Computed properties of Ag5In3Sb4 (Pmm2)

The starting structure is that of Ag3In (Pm-3m), with 4/9 of the Ag replaced by Sb in one ordered arrangement.

How was it computed?
VASP relaxed the cell in PBEsol, with PBE PAW potentials (Ag, In_d, Sb), a 450 eV cutoff, Gaussian smearing of 0.1 eV. A copy was also relaxed with the machine-learned potential MACE-MPA-0.

Computing times, on virtual CPUs of a shared server
Method | k-points | One run
PBEsol (VASP) | 7×7×2 | 3.7 min on 2 CPUs
MACE-MPA-0 | n/a | under 1 s on 1 CPU
One run is the wall time to compute the 12-atom cell from scratch, at fixed geometry with those k-points, plus any analysis of its bands, orbitals and charges, which differs between methods.

A machine-learned potential finds that this structure, once disturbed, distorts and gains at least 14 meV per atom. The density of states is a broadened average over interpolated bands, and can be 20% or more from the value at the Fermi level itself. The k-mesh alone can make changes of about 3% in the density of states, so its trend here is hardly resolved.

Where are the atoms?
data_Ag5In3Sb4
_symmetry_space_group_name_H-M 'Pmm2'
_symmetry_Int_Tables_number 25
_cell_length_a 4.118
_cell_length_b 4.139
_cell_length_c 16.003
_cell_angle_alpha 90
_cell_angle_beta 90
_cell_angle_gamma 90
loop_
_atom_site_label
_atom_site_fract_x
_atom_site_fract_y
_atom_site_fract_z
Ag1 0.5 0.5 0.9914
Ag2 0.5 0 0.1202
Ag3 0.5 0 0.4964
Ag4 0 0.5 0.8569
Ag5 0.5 0 0.8593
In1 0 0 0.9849
In2 0 0 0.2841
In3 0 0 0.6646
Sb1 0 0.5 0.1382
Sb2 0 0.5 0.5089
Sb3 0.5 0.5 0.365
Sb4 0.5 0.5 0.7301

What does the calculation predict?
Formation energy (eV/atom): PBEsol gives 0.069, MACE-MPA-0 gives 0.060
Volume per atom (Å³): PBEsol gives 22.73, MACE-MPA-0 gives 24.45
Density of states within 0.4 eV of E_F (states/eV per atom): PBEsol gives 0.38

It has no band gap in PBEsol.

What is known of its stability?
At 0 K, MACE-MPA-0 finds a vibration that is very soft or unstable. In PBEsol it is unstable against its elements.